Crystal record: Ta3Co2WMo3 (R3)

Ta3Co2WMo3 was derived from TaWMo (P3m1; itself made from W by substitution) by replacing 66.7% of the W by Co in an ordered pattern.

How was it computed?
PBE: plane-wave DFT (VASP), gave the structure
MACE-MPA-0: machine-learned potential, relaxed for itself

Computing times, on virtual CPUs of a shared server
Method | k-points | One run
PBE (VASP) | 6×6×6 | 3.7 min on 4 CPUs
MACE-MPA-0 | n/a | under 1 s on 1 CPU
One run is the wall time to compute the 9-atom cell from scratch, at fixed geometry with those k-points, plus any analysis of its bands, orbitals and charges, which differs between methods.

The density of states is a broadened average over interpolated bands, and can be 20% or more from the value at the Fermi level itself. Bulk Ta3Co2WMo3 was computed with parallel spins. At its relaxed geometry under PBE, one antiparallel start ends about 55 meV per magnetic atom higher, and no other order was tried.

Where are the atoms?
The crystal is trigonal (R3). Its primitive cell in fractional coordinates:
a, b, c = 5.228, 5.228, 5.228 Å; α, β, γ = 95.2°, 95.2°, 95.2°
Mo 0.5558 0.8972 0.2225
Mo 0.8972 0.2225 0.5558
Mo 0.2225 0.5558 0.8972
Ta 0.1017 0.7777 0.451
Ta 0.451 0.1017 0.7777
Ta 0.7777 0.451 0.1017
Co 0.0031 0.0031 0.0031
Co 0.6608 0.6608 0.6608
W 0.3301 0.3301 0.3301

What does the calculation predict?
Property | PBE | MACE-MPA-0
Formation energy (eV/atom) | 0.087 | 0.087
Spin moment per atom (μB) | 0.36 | n/a
Volume per atom (Å³) | 15.67 | 15.50
Bulk modulus (GPa) | n/a | 210
Density of states within 0.4 eV of E_F (states/eV per atom) | 0.96 | n/a

It has no band gap in PBE.

What is known of its stability?
At 0 K, MACE-MPA-0 finds no imaginary vibration in a supercell of 72 atoms. In PBE it is unstable against its elements.